Computed properties of MgPb4Se3Te2 (Cm)

The starting structure is that of PbSe (Fm-3m), with 2/5 of the Se replaced by Te and 1/5 of the Pb replaced by Mg in one ordered arrangement.

PBE: plane-wave DFT (VASP), gave the structure
HSE06@PBE: hybrid DFT (GPAW), at the PBE geometry
SevenNet-l3i5: machine-learned potential, relaxed for itself

Computing times, on virtual CPUs of a shared server
Method | k-points | One run
PBE (VASP) | 5×5×4 | not given
mBJ (VASP) | 5×5×4 | not given
HSE06@PBE (GPAW) | 3×3×2 | 2.6 min on 4 CPUs
SevenNet-l3i5 | n/a | under 1 s on 1 CPU
One run is the wall time to compute the 10-atom cell from scratch, at fixed geometry with those k-points, plus any analysis of its bands, orbitals and charges, which differs between methods.

A machine-learned potential finds that this structure, once disturbed, distorts and gains at least 9 meV per atom. The HSE06@PBE k-mesh misses a band edge, which was reached by a step of 0.50 eV along the PBE bands. Spin-orbit coupling is left out of the properties listed below, though the crystal holds Pb and Te. A review of the runs doubts the band gap, as the k-points may have missed a band edge, or a crossing of bands.

The crystal is monoclinic (Cm). Its primitive cell in POSCAR format:
MgPb4Se3Te2
1.0
-0.0031 3.1689 -6.9622
-0.0031 -3.1689 -6.9622
-6.9423 0 6.9624
Mg Se Te Pb
1 3 2 4
Direct
0.4102 0.4102 0.5915
0.8954 0.8954 0.5917
0.3056 0.3056 0.2283
0.6772 0.6772 0.7855
0.1245 0.1245 0.418
0.4899 0.4899 0.9685
0.9995 0.9995 0.9902
0.804 0.804 0.2096
0.1894 0.1894 0.8042
0.6043 0.6043 0.4125

Property | Method and value
Band gap (eV) | PBE gives 0.81, HSE06@PBE gives 1.23
Formation energy (eV/atom) | PBE gives −0.580, SevenNet-l3i5 gives −0.587
Volume per atom (Å³) | PBE gives 30.65, SevenNet-l3i5 gives 30.57
Harmonic-mean hole mass (m_e) | PBE gives 0.20

In PBE the gap is indirect; the valence edge is mainly Te p, Se p and Pb s. The tight-binding model GFN1-xTB disagrees on the volume per atom, giving 26.40 Å³.

At 0 K, SevenNet-l3i5 finds it unstable, with imaginary vibration at the zone centre (down to 110i cm⁻¹).